Relaxed structures: BeZnSe2

A uniaxial stress strained BeZnSe2 along [010]. Positive strain is tensile. Indices refer to the conventional cell of the ordered crystal (Cm). On the cubic axes of the simpler crystal in which Be and Zn aren't told apart, [010] is of the type <110>. The atoms and the rest of the lattice relaxed, so that the only stress is the imposed one.

BeZnSe2 (Cm), relaxed in HSE06 (VASP):
{"group": "Cm", "cell": {"a": 12.664, "b": 3.815, "c": 6.679, "beta": 99.54}, "sites": [["Be", "2a", 0.2487, 0.5, 0.2488], ["Be", "2a", 0.4927, 0, 0.4846], ["Se", "2a", 0.1718, 0.5, 0.5276], ["Se", "2a", 0.1962, 0, 0.077], ["Se", "2a", 0.4284, 0.5, 0.321], ["Se", "2a", 0.4392, 0, 0.7847], ["Zn", "2a", 0.2434, 0, 0.7351], ["Zn", "2a", 0.4999, 0.5, 0.9998]]}

BeZnSe2 (Cm), relaxed in PBEsol (VASP):
{"group": "Cm", "cell": {"a": 12.587, "b": 3.795, "c": 6.626, "beta": 99.62}, "sites": [["Be", "2a", 0.2486, 0.5, 0.2478], ["Be", "2a", 0.4929, 0, 0.4846], ["Se", "2a", 0.1724, 0.5, 0.529], ["Se", "2a", 0.1955, 0, 0.0757], ["Se", "2a", 0.4287, 0.5, 0.3205], ["Se", "2a", 0.4389, 0, 0.7861], ["Zn", "2a", 0.2436, 0, 0.7353], ["Zn", "2a", 0.4997, 0.5, 0.9998]]}

BeZnSe2 (Cm), -0.8% uniaxial strain along [010], relaxed in HSE06 (VASP):
{"group": "Cm", "cell": {"a": 12.674, "b": 3.784, "c": 6.696, "beta": 99.37}, "sites": [["Be", "2a", 0.2488, 0.5, 0.2491], ["Be", "2a", 0.4927, 0, 0.4848], ["Se", "2a", 0.1716, 0.5, 0.5273], ["Se", "2a", 0.196, 0, 0.0766], ["Se", "2a", 0.4283, 0.5, 0.3206], ["Se", "2a", 0.439, 0, 0.7842], ["Zn", "2a", 0.0001, 0, 0.0005], ["Zn", "2a", 0.2436, 0, 0.7357]]}

BeZnSe2 (Cm), -0.8% uniaxial strain along [010], relaxed in PBEsol (VASP):
{"group": "Cm", "cell": {"a": 12.598, "b": 3.765, "c": 6.644, "beta": 99.44}, "sites": [["Be", "2a", 0.2486, 0.5, 0.2481], ["Be", "2a", 0.493, 0, 0.4848], ["Se", "2a", 0.1723, 0.5, 0.5285], ["Se", "2a", 0.1953, 0, 0.0752], ["Se", "2a", 0.4285, 0.5, 0.3201], ["Se", "2a", 0.4388, 0, 0.7856], ["Zn", "2a", 0.2438, 0, 0.7359], ["Zn", "2a", 0.4999, 0.5, 0.0005]]}

BeZnSe2 (Cm), -0.8% uniaxial strain along [010], relaxed in r2SCAN (VASP):
{"group": "Cm", "cell": {"a": 12.666, "b": 3.786, "c": 6.68, "beta": 99.46}, "sites": [["Be", "2a", 0.2486, 0.5, 0.2483], ["Be", "2a", 0.4931, 0, 0.4852], ["Se", "2a", 0.1727, 0.5, 0.5296], ["Se", "2a", 0.1949, 0, 0.0748], ["Se", "2a", 0.4287, 0.5, 0.3192], ["Se", "2a", 0.4386, 0, 0.7857], ["Zn", "2a", 0.2439, 0, 0.7365], ["Zn", "2a", 0.4996, 0.5, 0.9995]]}

BeZnSe2 (Cm), +0.8% uniaxial strain along [010], relaxed in HSE06 (VASP):
{"group": "Cm", "cell": {"a": 12.654, "b": 3.845, "c": 6.662, "beta": 99.72}, "sites": [["Be", "2a", 0.2487, 0.5, 0.2485], ["Be", "2a", 0.4926, 0, 0.4845], ["Se", "2a", 0.172, 0.5, 0.528], ["Se", "2a", 0.1963, 0, 0.0774], ["Se", "2a", 0.4286, 0.5, 0.3213], ["Se", "2a", 0.4393, 0, 0.7852], ["Zn", "2a", 0.2431, 0, 0.7345], ["Zn", "2a", 0.4997, 0.5, 0.9992]]}

BeZnSe2 (Cm), +0.8% uniaxial strain along [010], relaxed in PBEsol (VASP):
{"group": "Cm", "cell": {"a": 12.577, "b": 3.825, "c": 6.608, "beta": 99.8}, "sites": [["Be", "2a", 0.2485, 0.5, 0.2475], ["Be", "2a", 0.4928, 0, 0.4843], ["Se", "2a", 0.1726, 0.5, 0.5295], ["Se", "2a", 0.1956, 0, 0.0762], ["Se", "2a", 0.4289, 0.5, 0.3208], ["Se", "2a", 0.439, 0, 0.7865], ["Zn", "2a", 0.2433, 0, 0.7348], ["Zn", "2a", 0.4995, 0.5, 0.9991]]}

BeZnSe2 (Cm), +0.8% uniaxial strain along [010], relaxed in r2SCAN (VASP):
{"group": "Cm", "cell": {"a": 12.648, "b": 3.847, "c": 6.646, "beta": 99.81}, "sites": [["Be", "2a", 0.2485, 0.5, 0.2478], ["Be", "2a", 0.493, 0, 0.4849], ["Se", "2a", 0.1729, 0.5, 0.5304], ["Se", "2a", 0.1952, 0, 0.0756], ["Se", "2a", 0.429, 0.5, 0.3199], ["Se", "2a", 0.4389, 0, 0.7867], ["Zn", "2a", 0.2435, 0, 0.7352], ["Zn", "2a", 0.4993, 0.5, 0.9983]]}

BeZnSe2 (Cm), +1.6% uniaxial strain along [010], relaxed in HSE06 (VASP):
{"group": "Cm", "cell": {"a": 12.644, "b": 3.876, "c": 6.645, "beta": 99.89}, "sites": [["Be", "2a", 0.2487, 0.5, 0.2483], ["Be", "2a", 0.4925, 0, 0.4843], ["Se", "2a", 0.1721, 0.5, 0.5284], ["Se", "2a", 0.1964, 0, 0.0778], ["Se", "2a", 0.4287, 0.5, 0.3217], ["Se", "2a", 0.4394, 0, 0.7856], ["Zn", "2a", 0.2428, 0, 0.734], ["Zn", "2a", 0.4995, 0.5, 0.9985]]}

BeZnSe2 (Cm), +1.6% uniaxial strain along [010], relaxed in PBEsol (VASP):
{"group": "Cm", "cell": {"a": 12.567, "b": 3.856, "c": 6.589, "beta": 99.99}, "sites": [["Be", "2a", 0.2485, 0.5, 0.2472], ["Be", "2a", 0.4927, 0, 0.4841], ["Se", "2a", 0.1728, 0.5, 0.5299], ["Se", "2a", 0.1957, 0, 0.0767], ["Se", "2a", 0.429, 0.5, 0.3212], ["Se", "2a", 0.4391, 0, 0.787], ["Zn", "2a", 0.243, 0, 0.7342], ["Zn", "2a", 0.4993, 0.5, 0.9984]]}

BeZnSe2 (Cm), +1.6% uniaxial strain along [010], relaxed in r2SCAN (VASP):
{"group": "Cm", "cell": {"a": 12.639, "b": 3.878, "c": 6.627, "beta": 100.0}, "sites": [["Be", "2a", 0.2485, 0.5, 0.2474], ["Be", "2a", 0.4929, 0, 0.4849], ["Se", "2a", 0.1731, 0.5, 0.5306], ["Se", "2a", 0.1953, 0, 0.0759], ["Se", "2a", 0.4291, 0.5, 0.3203], ["Se", "2a", 0.439, 0, 0.7873], ["Zn", "2a", 0.2433, 0, 0.7344], ["Zn", "2a", 0.4991, 0.5, 0.9979]]}

BeZnSe2 (Cm), +1.6% uniaxial strain along [010], other dimensions held, relaxed in HSE06 (VASP):
{"group": "Cm", "cell": {"a": 12.664, "b": 3.876, "c": 6.679, "beta": 99.55}, "sites": [["Be", "2a", 0.2488, 0.5, 0.2483], ["Be", "2a", 0.4926, 0, 0.4847], ["Se", "2a", 0.1722, 0.5, 0.5285], ["Se", "2a", 0.1963, 0, 0.0775], ["Se", "2a", 0.4287, 0.5, 0.3216], ["Se", "2a", 0.4393, 0, 0.7857], ["Zn", "2a", 0.2428, 0, 0.7339], ["Zn", "2a", 0.4996, 0.5, 0.9985]]}

BeZnSe2 (Cm), +1.6% uniaxial strain along [010], other dimensions held, relaxed in PBEsol (VASP):
{"group": "Cm", "cell": {"a": 12.587, "b": 3.856, "c": 6.626, "beta": 99.62}, "sites": [["Be", "2a", 0.2485, 0.5, 0.2473], ["Be", "2a", 0.4927, 0, 0.4843], ["Se", "2a", 0.1728, 0.5, 0.5301], ["Se", "2a", 0.1957, 0, 0.0765], ["Se", "2a", 0.4291, 0.5, 0.321], ["Se", "2a", 0.439, 0, 0.787], ["Zn", "2a", 0.243, 0, 0.7343], ["Zn", "2a", 0.4993, 0.5, 0.9982]]}

BeZnSe2 (Cm), +1.6% uniaxial strain along [010], other dimensions held, relaxed in r2SCAN (VASP):
{"group": "Cm", "cell": {"a": 12.657, "b": 3.878, "c": 6.663, "beta": 99.64}, "sites": [["Be", "2a", 0.2485, 0.5, 0.2477], ["Be", "2a", 0.4929, 0, 0.4849], ["Se", "2a", 0.1732, 0.5, 0.531], ["Se", "2a", 0.1952, 0, 0.0759], ["Se", "2a", 0.4291, 0.5, 0.32], ["Se", "2a", 0.4389, 0, 0.7871], ["Zn", "2a", 0.2432, 0, 0.7349], ["Zn", "2a", 0.4991, 0.5, 0.9973]]}
